Relaxed structures: TiNi3

Hydrostatic pressure was applied to TiNi3. The atoms and the lattice relaxed at each pressure.

TiNi3 (Pmmn), relaxed in MS-PBEl (VASP):
{"group": "Pmmn", "origin": 2, "cell": {"a": 4.067, "b": 5.06, "c": 4.462}, "sites": [["Ni", "2b", 0.25, 0.75, 0.1886], ["Ni", "4e", 0.25, 0.0027, 0.6633], ["Ti", "2a", 0.25, 0.25, 0.1566]]}

TiNi3 (Pmmn), at 5 GPa, relaxed in r2SCAN (VASP):
{"group": "Pmmn", "origin": 2, "cell": {"a": 4.041, "b": 5.017, "c": 4.429}, "sites": [["Ni", "2b", 0.25, 0.75, 0.1864], ["Ni", "4e", 0.25, 0.0029, 0.6632], ["Ti", "2a", 0.25, 0.25, 0.1562]]}

TiNi3 (Pmmn), at 5 GPa, relaxed in PBEsol (GPAW):
{"group": "Pmmn", "origin": 2, "cell": {"a": 4.029, "b": 4.999, "c": 4.41}, "sites": [["Ni", "2b", 0.25, 0.75, 0.1854], ["Ni", "4e", 0.25, 0.0026, 0.6636], ["Ti", "2a", 0.25, 0.25, 0.1566]]}

TiNi3 (Pmmn), at 5 GPa, relaxed in MS-PBEl (VASP):
{"group": "Pmmn", "origin": 2, "cell": {"a": 4.04, "b": 5.017, "c": 4.426}, "sites": [["Ni", "2b", 0.25, 0.75, 0.187], ["Ni", "4e", 0.25, 0.0031, 0.6632], ["Ti", "2a", 0.25, 0.25, 0.1568]]}

TiNi3 (Pmmn), at 10 GPa, relaxed in r2SCAN (VASP):
{"group": "Pmmn", "origin": 2, "cell": {"a": 4.015, "b": 4.982, "c": 4.396}, "sites": [["Ni", "2b", 0.25, 0.75, 0.1859], ["Ni", "4e", 0.25, 0.0027, 0.6634], ["Ti", "2a", 0.25, 0.25, 0.1566]]}

TiNi3 (Pmmn), at 10 GPa, relaxed in PBEsol (GPAW):
{"group": "Pmmn", "origin": 2, "cell": {"a": 4.003, "b": 4.965, "c": 4.379}, "sites": [["Ni", "2b", 0.25, 0.75, 0.1848], ["Ni", "4e", 0.25, 0.0024, 0.6637], ["Ti", "2a", 0.25, 0.25, 0.1568]]}

TiNi3 (Pmmn), at 10 GPa, relaxed in MS-PBEl (VASP):
{"group": "Pmmn", "origin": 2, "cell": {"a": 4.017, "b": 4.983, "c": 4.387}, "sites": [["Ni", "2b", 0.25, 0.75, 0.1857], ["Ni", "4e", 0.25, 0.0034, 0.6636], ["Ti", "2a", 0.25, 0.25, 0.158]]}

TiNi3 (Pmmn), at 15 GPa, relaxed in r2SCAN (VASP):
{"group": "Pmmn", "origin": 2, "cell": {"a": 3.992, "b": 4.951, "c": 4.366}, "sites": [["Ni", "2b", 0.25, 0.75, 0.1855], ["Ni", "4e", 0.25, 0.0026, 0.6635], ["Ti", "2a", 0.25, 0.25, 0.1569]]}

TiNi3 (Pmmn), at 15 GPa, relaxed in PBEsol (GPAW):
{"group": "Pmmn", "origin": 2, "cell": {"a": 3.98, "b": 4.935, "c": 4.35}, "sites": [["Ni", "2b", 0.25, 0.75, 0.1844], ["Ni", "4e", 0.25, 0.0023, 0.6638], ["Ti", "2a", 0.25, 0.25, 0.1571]]}

TiNi3 (Pmmn), at 15 GPa, relaxed in MS-PBEl (VASP):
{"group": "Pmmn", "origin": 2, "cell": {"a": 3.994, "b": 4.95, "c": 4.358}, "sites": [["Ni", "2b", 0.25, 0.75, 0.1853], ["Ni", "4e", 0.25, 0.0035, 0.6639], ["Ti", "2a", 0.25, 0.25, 0.1583]]}
